Relaxed structures from a DFT study of B on Al's site in AlN (P63mc)

They can include metastable forms and reference structures, such as a clean host or a free molecule. Learned potentials proposed many of the starting structures, and made any amorphous part.

A periodic cell (Al31BN32), relaxed in r2SCAN:
64
Lattice="7.7677 2.6908 -4.9791 -1.5535 8.0724 -4.9791 7.7677 2.6908 4.9791" pbc="T T T"
N 7.756 9.865 -8.052
N 4.659 9.856 -8.046
Al 3.095 8.97 -7.461
Al 6.214 8.955 -7.456
N 4.649 6.284 -5.564
N 9.302 8.942 -5.553
N 3.065 8.977 -5.554
N 10.888 11.689 -5.553
N 7.771 6.062 -5.486
N 6.218 8.93 -5.549
Al 4.719 4.501 -4.967
Al 6.228 7.115 -4.967
Al 9.308 7.125 -4.965
Al -0.048 7.22 -4.968
Al 3.095 7.181 -4.964
Al 4.651 9.864 -4.978
Al 7.758 9.873 -4.973
Al 10.871 9.867 -4.975
Al 12.465 12.593 -4.965
B 7.768 4.487 -4.938
N 7.766 4.486 -3.288
N 1.536 4.475 -3.061
N 4.66 4.488 -3.073
N 10.87 4.494 -3.073
N 3.1 7.179 -3.058
N 6.21 7.173 -3.073
N 9.329 7.181 -3.067
N 12.452 7.166 -3.059
N 14.001 9.849 -3.058
N 4.659 9.885 -3.062
N 7.76 9.89 -3.059
N 10.872 9.867 -3.073
Al 3.108 3.59 -2.486
Al 6.236 3.595 -2.544
Al 9.3 3.599 -2.544
Al 1.54 6.275 -2.481
Al 4.659 6.278 -2.475
Al 7.772 6.256 -2.544
Al 10.887 6.284 -2.476
Al 3.103 8.981 -2.481
Al 6.212 8.967 -2.486
Al 9.313 8.978 -2.482
Al 12.429 8.968 -2.486
Al 0.003 3.539 -2.442
N 3.115 3.594 -0.584
N 6.235 3.584 -0.63
N 9.314 3.591 -0.629
N 4.665 6.275 -0.572
N 7.78 6.263 -0.63
N 10.91 6.294 -0.57
N 6.212 8.959 -0.585
N 9.292 9.001 -0.575
N 1.363 1.007 -0.508
N 14.169 6.382 -0.507
Al 3.045 1.813 0.011
Al 4.679 4.474 0.004
Al 7.772 4.482 -0.009
Al 10.864 4.488 0.006
Al 6.232 7.165 0.004
Al 9.318 7.184 0.001
N 7.766 4.484 1.869
N 10.85 4.479 1.92
Al 6.257 3.608 2.538
Al 9.278 3.612 2.538

A periodic cell (Al31BN32, charge +2), relaxed in r2SCAN:
64
Lattice="7.7677 2.6908 -4.9791 -1.5535 8.0724 -4.9791 7.7677 2.6908 4.9791" pbc="T T T"
N 7.751 9.846 -8.085
N 4.637 9.812 -7.923
Al 6.236 8.925 -7.447
N 4.675 6.27 -5.555
N 3.049 8.947 -5.561
N 6.26 8.903 -5.563
N 9.324 8.966 -5.567
N 7.835 6.084 -5.549
N 10.946 11.753 -5.534
B 7.971 4.597 -5.213
Al 6.245 7.107 -4.978
Al -0.026 7.219 -4.992
Al 3.089 7.166 -4.962
Al 9.338 7.162 -4.975
Al 4.66 9.738 -5.038
Al 7.775 9.868 -4.981
Al 10.88 9.904 -4.969
Al 4.718 4.566 -4.818
Al 12.527 12.566 -4.812
N 6.733 3.882 -4.727
N 7.569 4.37 -3.241
N 1.527 4.48 -3.094
N 10.846 4.493 -3.076
N 9.306 7.147 -3.082
N 3.091 7.192 -3.06
N 6.192 7.179 -3.093
N 12.404 7.184 -3.109
N 4.653 9.834 -3.118
N 10.865 9.843 -3.077
N 13.996 9.837 -3.073
N 7.756 9.884 -3.071
N 4.614 4.492 -2.955
Al 9.312 3.54 -2.57
Al 7.722 6.288 -2.569
Al 3.055 3.576 -2.484
Al 1.546 6.274 -2.496
Al 4.638 6.314 -2.459
Al 10.882 6.281 -2.467
Al 3.1 8.99 -2.469
Al 6.207 8.976 -2.49
Al 9.306 8.96 -2.497
Al 12.426 8.962 -2.483
Al 10.822 11.614 -2.471
Al 6.106 3.521 -2.383
N 9.333 3.597 -0.664
N 7.786 6.268 -0.668
N 1.423 1.049 -0.566
N 3.097 3.593 -0.598
N 4.666 6.323 -0.579
N 10.973 6.32 -0.558
N 6.215 8.993 -0.586
N 9.297 8.998 -0.597
N 6.215 3.569 -0.448
Al 4.584 4.546 -0.052
Al 7.843 4.519 -0.059
Al 3.089 1.833 0.011
Al 10.897 4.511 -0.004
Al 6.233 7.182 -0.005
Al 9.338 7.198 -0.02
Al 6.206 3.577 1.791
N 7.782 4.487 1.837
N 10.851 4.476 1.898
Al 9.299 3.6 2.479
Al 7.773 6.247 2.472

A periodic cell (Al31BN32, charge -2), relaxed in r2SCAN:
64
Lattice="7.7677 2.6908 -4.9791 -1.5535 8.0724 -4.9791 7.7677 2.6908 4.9791" pbc="T T T"
N 7.768 9.856 -8.057
N 4.694 9.822 -8.019
Al 6.297 8.873 -7.369
Al 3.115 8.973 -7.438
N 4.693 6.306 -5.565
N 3.029 8.996 -5.537
N 6.105 9.076 -5.488
N 9.406 9.1 -5.499
N 10.91 11.717 -5.548
N 7.759 5.805 -5.393
Al 6.377 7.182 -5.063
Al 9.14 7.198 -5.079
Al 4.743 4.508 -4.975
Al -0.022 7.171 -4.965
Al 3.107 7.181 -4.962
Al 7.756 9.855 -4.982
B 7.76 4.363 -4.905
Al 4.58 9.928 -4.941
Al 10.936 9.924 -4.949
Al 12.487 12.564 -4.939
N 1.61 4.448 -3.153
N 7.767 4.411 -3.23
N 4.684 4.477 -3.082
N 10.853 4.491 -3.072
N 3.074 7.167 -3.061
N 6.215 7.18 -3.112
N 9.314 7.185 -3.114
N 12.438 7.17 -3.068
N 13.946 9.82 -3.135
N 7.754 9.902 -3.061
N 4.633 9.903 -3.037
N 10.886 9.879 -3.049
Al 7.767 6.237 -2.603
Al 3.118 3.587 -2.503
Al 6.237 3.559 -2.512
Al 9.303 3.569 -2.516
Al 4.658 6.287 -2.52
Al 10.869 6.291 -2.514
Al 3.089 8.971 -2.473
Al 6.206 8.968 -2.514
Al 9.312 8.977 -2.52
Al 12.432 8.968 -2.482
Al 1.476 6.193 -2.401
Al 0.011 3.702 -2.306
N 7.792 6.26 -0.672
N 3.059 3.618 -0.601
N 6.188 3.636 -0.603
N 9.312 3.609 -0.605
N 4.671 6.291 -0.616
N 10.934 6.291 -0.612
N 6.225 8.943 -0.606
N 9.318 8.986 -0.611
N 1.385 0.923 -0.504
N 14.15 6.309 -0.494
Al 2.998 1.828 0.011
Al 4.624 4.509 -0.007
Al 7.762 4.507 0.018
Al 10.877 4.493 0.006
Al 6.241 7.148 -0.03
Al 9.342 7.171 -0.043
N 7.764 4.545 1.9
N 10.867 4.468 1.922
Al 9.262 3.627 2.539
Al 6.264 3.632 2.551

A periodic cell (Al31BN32, charge -1, atomic moments summing to 0.4 μB), relaxed in r2SCAN:
64
Lattice="7.7677 2.6908 -4.9791 -1.5535 8.0724 -4.9791 7.7677 2.6908 4.9791" pbc="T T T"
N 7.764 9.884 -8.072
N 4.703 9.826 -8.018
Al 6.301 8.883 -7.405
Al 3.12 8.966 -7.447
N 4.653 6.288 -5.565
N 3.055 8.98 -5.541
N 6.177 8.982 -5.495
N 9.338 9.003 -5.503
N 10.902 11.699 -5.548
N 7.759 5.98 -5.435
Al 4.727 4.501 -4.969
Al 6.257 7.134 -5.002
Al 9.26 7.148 -5.016
Al -0.04 7.206 -4.973
Al 3.085 7.175 -4.953
Al 4.625 9.888 -4.953
Al 7.756 9.881 -4.968
Al 10.896 9.888 -4.961
B 7.762 4.445 -4.918
Al 12.483 12.578 -4.941
N 7.768 4.46 -3.257
N 1.609 4.444 -3.14
N 4.686 4.474 -3.077
N 10.867 4.493 -3.074
N 6.2 7.177 -3.092
N 9.319 7.184 -3.095
N 12.444 7.163 -3.065
N 13.942 9.819 -3.125
N 7.75 9.908 -3.055
N 10.872 9.87 -3.061
N 3.061 7.157 -3.048
N 4.642 9.9 -3.041
Al 7.763 6.252 -2.572
Al 3.127 3.58 -2.503
Al 6.248 3.568 -2.525
Al 9.304 3.591 -2.534
Al 4.644 6.275 -2.499
Al 10.879 6.285 -2.5
Al 3.094 8.966 -2.475
Al 6.204 8.971 -2.499
Al 9.306 8.982 -2.503
Al 12.419 8.962 -2.491
Al 0.008 3.682 -2.384
Al 1.464 6.199 -2.433
N 7.782 6.266 -0.657
N 3.097 3.599 -0.597
N 6.222 3.603 -0.611
N 9.312 3.607 -0.616
N 4.655 6.273 -0.604
N 10.93 6.285 -0.603
N 6.217 8.954 -0.6
N 9.297 8.994 -0.6
N 1.372 0.985 -0.512
N 14.164 6.356 -0.499
Al 3.031 1.816 0.012
Al 4.659 4.487 -0.001
Al 7.768 4.506 0.013
Al 10.875 4.489 0.007
Al 6.222 7.154 -0.026
Al 9.337 7.174 -0.037
N 10.872 4.465 1.921
N 7.768 4.553 1.894
Al 6.269 3.634 2.541
Al 9.268 3.639 2.536

A periodic cell (Al77BN78), relaxed in r2SCAN:
156
Lattice="10.8748 2.6908 4.9791 6.2141 5.3816 -9.9581 -1.5535 8.0724 9.9581" pbc="T T T"
Al 7.748 6.289 -7.525
N 4.676 6.287 -5.604
N 7.755 6.285 -5.608
N 10.881 6.282 -5.568
Al 4.662 4.49 -4.99
Al 7.767 4.487 -4.993
Al 6.216 7.172 -4.975
Al 9.316 7.174 -4.992
Al 12.44 7.181 -4.975
N 4.657 4.487 -3.084
N 7.765 4.489 -3.089
N 6.214 7.174 -3.077
N 9.315 7.175 -3.088
N 12.43 7.176 -3.078
N 15.538 7.174 -3.076
N 7.761 9.87 -3.08
N 10.877 9.866 -3.073
N 13.984 9.87 -3.074
Al 3.105 3.588 -2.484
Al 6.213 3.591 -2.489
Al 4.659 6.277 -2.484
Al 7.769 6.277 -2.482
Al 10.873 6.281 -2.495
Al 13.982 6.28 -2.486
Al 6.213 8.968 -2.485
Al 9.318 8.97 -2.491
Al 12.432 8.968 -2.485
Al 15.556 8.98 -2.544
N 3.111 3.589 -0.587
N 6.214 3.591 -0.585
N 4.659 6.276 -0.586
N 7.77 6.276 -0.579
N 10.87 6.284 -0.597
N 13.979 6.279 -0.581
N 6.212 8.969 -0.586
N 9.314 8.975 -0.585
N 12.427 8.967 -0.583
N 4.656 11.651 -0.588
N 7.738 11.69 -0.583
N 10.864 11.667 -0.583
N 13.976 11.661 -0.586
N 1.37 0.999 -0.515
Al 3.046 1.808 0.008
Al 1.539 4.425 0.008
Al 4.661 4.484 0.008
Al 7.774 4.48 0.015
Al 10.871 4.486 -0.017
Al 3.096 7.158 0.004
Al 6.214 7.174 0.005
Al 9.324 7.175 0.015
Al 12.42 7.17 0.012
Al 4.656 9.86 0.004
Al 7.757 9.88 0.005
Al 10.873 9.87 0.003
Al 13.988 9.863 -0.009
Al 6.168 12.597 0.007
Al 9.306 12.563 0.007
Al 12.424 12.56 0.007
N 0 1.793 1.697
N 3.105 1.797 1.901
N 1.558 4.479 1.903
N 4.67 4.481 1.909
N 7.787 4.478 1.923
N 10.872 4.485 1.864
N 3.105 7.17 1.905
N 6.217 7.173 1.904
N 9.335 7.163 1.923
N 12.411 7.16 1.921
N 4.659 9.861 1.905
N 7.772 9.863 1.907
N 10.874 9.867 1.904
N 13.979 9.857 1.897
N 6.21 12.554 1.902
N 9.32 12.558 1.905
N 12.429 12.564 1.907
N 15.537 12.554 1.895
Al 3.113 3.587 2.494
Al 6.228 3.587 2.499
Al 9.364 3.612 2.532
Al 10.873 6.228 2.532
Al 1.55 6.273 2.493
Al 4.663 6.277 2.494
Al 7.77 6.277 2.5
Al 3.103 8.967 2.496
Al 6.214 8.967 2.494
Al 9.327 8.96 2.496
Al 12.422 8.957 2.492
Al 4.659 11.656 2.493
Al 7.767 11.66 2.49
Al 10.876 11.661 2.493
Al 13.981 11.655 2.486
Al 9.319 14.353 2.489
Al 12.432 14.363 2.493
N 0.003 3.567 4.355
N 3.12 3.59 4.392
N 6.259 3.594 4.399
N 1.547 6.276 4.396
N 4.663 6.277 4.394
N 7.766 6.28 4.395
N 9.337 8.93 4.397
N 12.413 8.928 4.394
N 3.102 8.967 4.399
N 6.213 8.967 4.394
N 13.978 11.648 4.388
N 4.66 11.655 4.39
N 7.773 11.652 4.391
N 10.881 11.658 4.394
N 12.454 14.382 4.394
N 9.5 3.69 4.464
N 10.875 6.07 4.465
Al 1.552 4.478 4.971
Al 4.682 4.483 4.984
Al 7.828 4.5 4.99
B 10.875 4.485 5.016
Al 9.338 7.118 4.991
Al 3.105 7.17 4.984
Al 6.216 7.174 4.985
Al 7.776 9.85 4.98
Al 1.544 9.864 4.992
Al 4.659 9.864 4.986
Al 10.877 9.855 4.983
Al 9.324 12.557 4.979
Al 12.438 12.57 4.978
Al 14.022 15.289 4.987
N -0.008 7.195 6.901
N 3.102 7.175 6.884
N 6.211 7.175 6.886
N 9.319 7.171 6.886
N 1.531 9.86 6.902
N 4.65 9.865 6.889
N 7.765 9.861 6.88
N 10.874 9.864 6.881
N 9.321 12.557 6.878
N 12.43 12.559 6.877
Al 10.876 6.253 7.415
Al 1.543 6.287 7.473
Al 4.656 6.28 7.473
Al 7.764 6.28 7.474
Al -0.047 8.994 7.51
Al 3.091 8.969 7.476
Al 6.209 8.97 7.475
Al 9.32 8.967 7.473
Al 7.765 11.658 7.462
Al 10.877 11.66 7.466
N 3.061 8.975 9.377
N 6.203 8.973 9.377
N 9.318 8.969 9.378
N 7.763 11.659 9.359
N 10.874 11.66 9.363
Al 9.326 7.168 9.948
Al 4.638 9.867 9.96
Al 7.763 9.874 9.969
Al 10.871 9.874 9.971
N 4.658 9.867 11.86
N 7.771 9.886 11.878
Al 9.318 8.967 12.452

A periodic cell (Al31BN32), relaxed in HSE06:
64
Lattice="7.7677 2.6908 -4.9791 -1.5535 8.0724 -4.9791 7.7677 2.6908 4.9791" pbc="T T T"
N 7.756 9.865 -8.052
N 4.659 9.856 -8.046
Al 3.095 8.97 -7.461
Al 6.214 8.955 -7.456
N 4.649 6.284 -5.564
N 9.302 8.942 -5.553
N 3.065 8.977 -5.554
N 10.888 11.689 -5.553
N 7.771 6.062 -5.486
N 6.218 8.93 -5.549
Al 4.719 4.501 -4.967
Al 6.228 7.115 -4.967
Al 9.308 7.125 -4.965
Al -0.048 7.22 -4.968
Al 3.095 7.181 -4.964
Al 4.651 9.864 -4.978
Al 7.758 9.873 -4.973
Al 10.871 9.867 -4.975
Al 12.465 12.593 -4.965
B 7.768 4.487 -4.938
N 7.766 4.486 -3.288
N 1.536 4.475 -3.061
N 4.66 4.488 -3.073
N 10.87 4.494 -3.073
N 3.1 7.179 -3.058
N 6.21 7.173 -3.073
N 9.329 7.181 -3.067
N 12.452 7.166 -3.059
N 14.001 9.849 -3.058
N 4.659 9.885 -3.062
N 7.76 9.89 -3.059
N 10.872 9.867 -3.073
Al 3.108 3.59 -2.486
Al 6.236 3.595 -2.544
Al 9.3 3.599 -2.544
Al 1.54 6.275 -2.481
Al 4.659 6.278 -2.475
Al 7.772 6.256 -2.544
Al 10.887 6.284 -2.476
Al 3.103 8.981 -2.481
Al 6.212 8.967 -2.486
Al 9.313 8.978 -2.482
Al 12.429 8.968 -2.486
Al 0.003 3.539 -2.442
N 3.115 3.594 -0.584
N 6.235 3.584 -0.63
N 9.314 3.591 -0.629
N 4.665 6.275 -0.572
N 7.78 6.263 -0.63
N 10.91 6.294 -0.57
N 6.212 8.959 -0.585
N 9.292 9.001 -0.575
N 1.363 1.007 -0.508
N 14.169 6.382 -0.507
Al 3.045 1.813 0.011
Al 4.679 4.474 0.004
Al 7.772 4.482 -0.009
Al 10.864 4.488 0.006
Al 6.232 7.165 0.004
Al 9.318 7.184 0.001
N 7.766 4.484 1.869
N 10.85 4.479 1.92
Al 6.257 3.608 2.538
Al 9.278 3.612 2.538

A periodic cell (Al31BN32, charge +1, net moment 1 μB), relaxed in HSE06:
64
Lattice="7.7677 2.6908 -4.9791 -1.5535 8.0724 -4.9791 7.7677 2.6908 4.9791" pbc="T T T"
N 7.756 9.862 -8.054
N 4.66 9.861 -8.047
Al 6.222 8.951 -7.458
N 4.648 6.292 -5.568
N 6.219 8.929 -5.551
N 9.301 8.943 -5.557
N 3.069 8.979 -5.558
N 10.885 11.685 -5.556
N 7.785 6.066 -5.483
Al 4.667 4.531 -4.971
Al 6.228 7.116 -4.967
Al 9.316 7.136 -4.965
Al -0.043 7.216 -4.966
Al 3.088 7.185 -4.968
Al 4.653 9.848 -4.997
Al 7.76 9.868 -4.974
Al 10.865 9.862 -4.977
Al 12.466 12.534 -4.963
B 7.837 4.526 -4.937
N 7.763 4.482 -3.29
N 1.535 4.471 -3.065
N 4.666 4.483 -3.077
N 10.869 4.494 -3.073
N 3.098 7.175 -3.064
N 6.208 7.172 -3.076
N 9.324 7.18 -3.069
N 12.438 7.171 -3.055
N 14.001 9.846 -3.059
N 4.657 9.872 -3.057
N 7.758 9.89 -3.059
N 10.869 9.868 -3.077
Al 3.1 3.585 -2.489
Al 6.23 3.591 -2.534
Al 9.311 3.586 -2.545
Al 1.541 6.27 -2.483
Al 4.656 6.286 -2.479
Al 7.767 6.269 -2.546
Al 10.869 6.279 -2.475
Al 3.091 8.969 -2.48
Al 6.223 8.96 -2.486
Al 9.312 8.979 -2.483
Al 12.424 8.983 -2.487
Al 10.854 11.659 -2.487
Al 0.004 3.548 -2.439
N 3.117 3.597 -0.586
N 6.232 3.582 -0.612
N 9.311 3.591 -0.625
N 4.663 6.275 -0.576
N 7.778 6.254 -0.627
N 10.903 6.292 -0.573
N 6.219 8.953 -0.587
N 9.291 9 -0.578
N 1.377 1.015 -0.506
N 14.19 6.394 -0.408
Al 3.058 1.818 0.012
Al 4.667 4.482 -0.014
Al 7.777 4.481 -0.02
Al 10.864 4.488 0.006
Al 6.232 7.158 0.003
Al 9.312 7.186 0
N 7.759 4.479 1.89
N 10.846 4.479 1.918
Al 6.227 3.593 2.388
Al 9.287 3.604 2.54

A periodic cell (Al31BN32, charge +2), relaxed in HSE06:
64
Lattice="7.7677 2.6908 -4.9791 -1.5535 8.0724 -4.9791 7.7677 2.6908 4.9791" pbc="T T T"
N 7.75 9.85 -8.088
N 4.637 9.811 -7.923
Al 6.238 8.925 -7.445
N 4.675 6.264 -5.555
N 3.049 8.945 -5.562
N 6.262 8.9 -5.561
N 9.322 8.968 -5.569
N 7.838 6.08 -5.547
N 10.951 11.755 -5.536
B 7.97 4.596 -5.207
Al 6.246 7.103 -4.98
Al -0.028 7.22 -4.996
Al 3.089 7.163 -4.965
Al 9.336 7.164 -4.978
Al 4.66 9.732 -5.039
Al 7.775 9.87 -4.982
Al 10.876 9.906 -4.973
Al 4.72 4.562 -4.817
Al 12.527 12.569 -4.811
N 6.74 3.885 -4.708
N 7.564 4.366 -3.234
N 1.525 4.482 -3.099
N 10.846 4.494 -3.077
N 9.304 7.148 -3.084
N 3.09 7.191 -3.063
N 6.193 7.177 -3.094
N 12.405 7.183 -3.113
N 4.653 9.834 -3.119
N 10.865 9.842 -3.08
N 13.995 9.837 -3.076
N 7.755 9.885 -3.072
N 4.614 4.489 -2.955
Al 9.312 3.543 -2.568
Al 7.724 6.285 -2.568
Al 3.052 3.578 -2.484
Al 1.544 6.274 -2.497
Al 4.637 6.313 -2.46
Al 10.88 6.282 -2.468
Al 3.098 8.988 -2.471
Al 6.208 8.976 -2.493
Al 9.306 8.961 -2.5
Al 12.426 8.961 -2.484
Al 10.821 11.613 -2.473
Al 6.106 3.519 -2.372
N 9.337 3.598 -0.664
N 7.789 6.267 -0.669
N 1.42 1.052 -0.565
N 3.095 3.592 -0.598
N 4.665 6.33 -0.581
N 10.979 6.319 -0.559
N 6.211 8.994 -0.586
N 9.295 8.997 -0.598
N 6.212 3.569 -0.431
Al 7.847 4.519 -0.061
Al 4.577 4.552 -0.056
Al 3.089 1.83 0.009
Al 10.901 4.511 -0.004
Al 6.237 7.181 -0.007
Al 9.342 7.196 -0.024
Al 6.208 3.578 1.802
N 7.783 4.49 1.837
N 10.851 4.479 1.897
Al 9.301 3.601 2.48
Al 7.772 6.251 2.475

A periodic cell (Al31BN32, charge -2), relaxed in HSE06:
64
Lattice="7.7677 2.6908 -4.9791 -1.5535 8.0724 -4.9791 7.7677 2.6908 4.9791" pbc="T T T"
N 7.77 9.852 -8.057
N 4.684 9.826 -8.02
Al 6.29 8.88 -7.371
Al 3.11 8.971 -7.438
N 4.689 6.305 -5.569
N 3.029 8.997 -5.536
N 6.107 9.07 -5.488
N 9.404 9.094 -5.497
N 10.91 11.72 -5.547
N 7.759 5.808 -5.392
Al 6.37 7.176 -5.056
Al 9.144 7.191 -5.07
Al 4.748 4.51 -4.977
Al -0.02 7.174 -4.966
Al 3.107 7.182 -4.964
Al 7.755 9.857 -4.981
Al 10.933 9.924 -4.952
B 7.762 4.368 -4.905
Al 4.583 9.926 -4.941
Al 12.488 12.567 -4.939
N 7.768 4.412 -3.231
N 1.606 4.451 -3.15
N 4.683 4.475 -3.084
N 10.856 4.49 -3.074
N 3.081 7.17 -3.065
N 6.218 7.18 -3.106
N 9.314 7.188 -3.106
N 12.434 7.169 -3.07
N 13.948 9.825 -3.134
N 7.75 9.905 -3.059
N 10.885 9.877 -3.051
N 4.633 9.906 -3.036
Al 7.77 6.235 -2.602
Al 3.116 3.589 -2.503
Al 6.24 3.563 -2.513
Al 9.303 3.568 -2.519
Al 4.66 6.286 -2.521
Al 10.868 6.289 -2.511
Al 3.091 8.97 -2.472
Al 6.204 8.968 -2.514
Al 9.308 8.98 -2.518
Al 12.434 8.969 -2.486
Al 1.484 6.198 -2.402
Al 0.009 3.691 -2.308
N 7.793 6.262 -0.67
N 3.061 3.618 -0.6
N 6.187 3.634 -0.603
N 9.312 3.606 -0.609
N 4.671 6.292 -0.616
N 10.937 6.29 -0.608
N 6.226 8.944 -0.605
N 9.318 8.984 -0.608
N 1.384 0.923 -0.505
N 14.153 6.31 -0.494
Al 2.996 1.828 0.009
Al 4.625 4.51 -0.009
Al 7.763 4.506 0.012
Al 10.874 4.492 0.004
Al 6.24 7.148 -0.03
Al 9.345 7.168 -0.041
N 7.763 4.535 1.892
N 10.867 4.472 1.919
Al 9.264 3.629 2.539
Al 6.261 3.635 2.552

A periodic cell (Al31BN32, charge -1, net moment 1 μB), relaxed in HSE06:
64
Lattice="7.7677 2.6908 -4.9791 -1.5535 8.0724 -4.9791 7.7677 2.6908 4.9791" pbc="T T T"
N 7.762 9.885 -8.075
N 4.695 9.833 -8.024
Al 3.117 8.967 -7.451
Al 6.295 8.89 -7.41
N 4.655 6.286 -5.564
N 3.057 8.979 -5.544
N 6.181 8.973 -5.499
N 9.334 8.992 -5.505
N 10.9 11.696 -5.548
N 7.761 5.991 -5.435
Al 4.728 4.497 -4.97
Al 6.251 7.131 -4.988
Al 9.268 7.142 -4.999
Al -0.041 7.212 -4.977
Al 3.086 7.176 -4.954
Al 4.629 9.885 -4.958
Al 7.755 9.878 -4.966
Al 10.892 9.885 -4.963
B 7.764 4.458 -4.921
Al 12.48 12.582 -4.945
N 7.768 4.465 -3.261
N 1.605 4.446 -3.136
N 4.683 4.476 -3.079
N 10.866 4.494 -3.076
N 3.069 7.163 -3.051
N 6.201 7.175 -3.082
N 9.322 7.182 -3.083
N 12.444 7.164 -3.067
N 13.944 9.822 -3.123
N 7.75 9.906 -3.053
N 10.872 9.869 -3.062
N 4.644 9.898 -3.046
Al 7.765 6.252 -2.565
Al 3.126 3.581 -2.504
Al 6.249 3.573 -2.53
Al 9.303 3.593 -2.539
Al 4.642 6.276 -2.495
Al 10.884 6.283 -2.495
Al 3.095 8.97 -2.476
Al 6.203 8.973 -2.498
Al 9.307 8.983 -2.5
Al 12.42 8.963 -2.492
Al 0.007 3.668 -2.392
Al 1.468 6.206 -2.437
N 7.782 6.265 -0.651
N 3.099 3.598 -0.596
N 6.224 3.6 -0.614
N 9.313 3.601 -0.619
N 4.655 6.273 -0.601
N 10.928 6.283 -0.599
N 6.216 8.956 -0.599
N 9.297 8.995 -0.597
N 1.372 0.991 -0.513
N 14.166 6.362 -0.499
Al 3.033 1.814 0.01
Al 4.663 4.485 -0.003
Al 7.769 4.502 0.009
Al 10.874 4.488 0.006
Al 6.221 7.156 -0.024
Al 9.337 7.175 -0.034
N 7.766 4.537 1.888
N 10.869 4.467 1.92
Al 6.266 3.63 2.542
Al 9.268 3.637 2.536

A periodic cell (Al31BN32), relaxed in DD-RSH-CAM:
64
Lattice="7.7677 2.6908 -4.9791 -1.5535 8.0724 -4.9791 7.7677 2.6908 4.9791" pbc="T T T"
N 7.756 9.864 -8.051
N 4.661 9.856 -8.047
Al 3.096 8.973 -7.462
Al 6.215 8.954 -7.455
N 4.648 6.285 -5.562
N 6.22 8.932 -5.551
N 9.304 8.942 -5.554
N 3.067 8.978 -5.555
N 10.889 11.687 -5.555
N 7.769 6.067 -5.487
Al 4.714 4.505 -4.965
Al 6.223 7.118 -4.964
Al 9.312 7.124 -4.963
Al -0.048 7.215 -4.965
Al 3.093 7.183 -4.965
Al 4.653 9.865 -4.978
Al 7.76 9.87 -4.973
Al 10.873 9.867 -4.972
Al 12.467 12.59 -4.964
B 7.768 4.485 -4.939
N 7.766 4.485 -3.283
N 1.536 4.474 -3.061
N 4.66 4.49 -3.073
N 10.87 4.495 -3.072
N 3.098 7.18 -3.059
N 6.209 7.172 -3.073
N 9.329 7.179 -3.068
N 12.452 7.168 -3.058
N 14 9.848 -3.058
N 4.661 9.886 -3.061
N 7.759 9.889 -3.058
N 10.871 9.868 -3.071
Al 3.109 3.59 -2.485
Al 6.231 3.594 -2.545
Al 9.304 3.597 -2.544
Al 1.54 6.273 -2.481
Al 4.657 6.28 -2.474
Al 7.771 6.259 -2.544
Al 10.888 6.285 -2.477
Al 3.104 8.982 -2.481
Al 6.212 8.966 -2.485
Al 9.313 8.977 -2.483
Al 12.428 8.969 -2.484
Al 0.003 3.536 -2.445
N 3.115 3.593 -0.584
N 6.233 3.586 -0.628
N 9.316 3.59 -0.627
N 4.664 6.276 -0.573
N 7.778 6.261 -0.627
N 10.908 6.291 -0.572
N 6.213 8.959 -0.584
N 9.294 8.999 -0.576
N 1.369 1.003 -0.51
N 14.163 6.381 -0.509
Al 3.048 1.815 0.014
Al 4.676 4.476 0.004
Al 7.772 4.481 -0.011
Al 10.867 4.488 0.006
Al 6.229 7.165 0.004
Al 9.318 7.182 0.001
N 7.768 4.484 1.865
N 10.85 4.48 1.92
Al 6.259 3.611 2.533
Al 9.277 3.613 2.534

A periodic cell (Al31BN32, charge -1, net moment 1 μB), relaxed in DD-RSH-CAM:
64
Lattice="7.7677 2.6908 -4.9791 -1.5535 8.0724 -4.9791 7.7677 2.6908 4.9791" pbc="T T T"
N 7.762 9.885 -8.075
N 4.692 9.835 -8.025
Al 3.116 8.967 -7.451
Al 6.293 8.892 -7.411
N 4.655 6.286 -5.565
N 3.058 8.979 -5.545
N 6.181 8.973 -5.5
N 9.334 8.991 -5.506
N 10.9 11.695 -5.549
N 7.761 5.994 -5.436
Al 4.726 4.499 -4.969
Al 6.249 7.131 -4.986
Al 9.271 7.141 -4.996
Al -0.041 7.212 -4.976
Al 3.087 7.176 -4.954
Al 4.63 9.885 -4.958
Al 7.756 9.876 -4.966
Al 10.891 9.884 -4.962
B 7.764 4.46 -4.922
Al 12.48 12.582 -4.945
N 7.768 4.466 -3.259
N 1.604 4.447 -3.134
N 4.682 4.478 -3.079
N 10.867 4.495 -3.076
N 3.071 7.164 -3.052
N 6.202 7.175 -3.081
N 9.323 7.181 -3.082
N 12.443 7.165 -3.066
N 13.944 9.823 -3.121
N 7.751 9.903 -3.054
N 10.872 9.87 -3.061
N 4.645 9.897 -3.046
Al 7.766 6.253 -2.563
Al 3.125 3.581 -2.504
Al 6.247 3.573 -2.531
Al 9.304 3.593 -2.54
Al 4.643 6.276 -2.494
Al 10.885 6.283 -2.494
Al 3.096 8.971 -2.476
Al 6.203 8.972 -2.496
Al 9.307 8.982 -2.499
Al 12.42 8.964 -2.493
Al 0.006 3.663 -2.395
Al 1.469 6.208 -2.439
N 3.1 3.598 -0.596
N 6.223 3.601 -0.614
N 9.314 3.6 -0.619
N 4.655 6.273 -0.601
N 7.781 6.265 -0.649
N 10.928 6.283 -0.599
N 6.216 8.956 -0.598
N 9.297 8.995 -0.597
N 1.373 0.99 -0.514
N 14.165 6.362 -0.501
Al 3.035 1.815 0.01
Al 4.663 4.485 -0.003
Al 7.769 4.501 0.008
Al 10.875 4.487 0.006
Al 6.219 7.156 -0.023
Al 9.337 7.174 -0.032
N 7.766 4.534 1.886
N 10.868 4.468 1.919
Al 6.266 3.63 2.541
Al 9.268 3.635 2.535
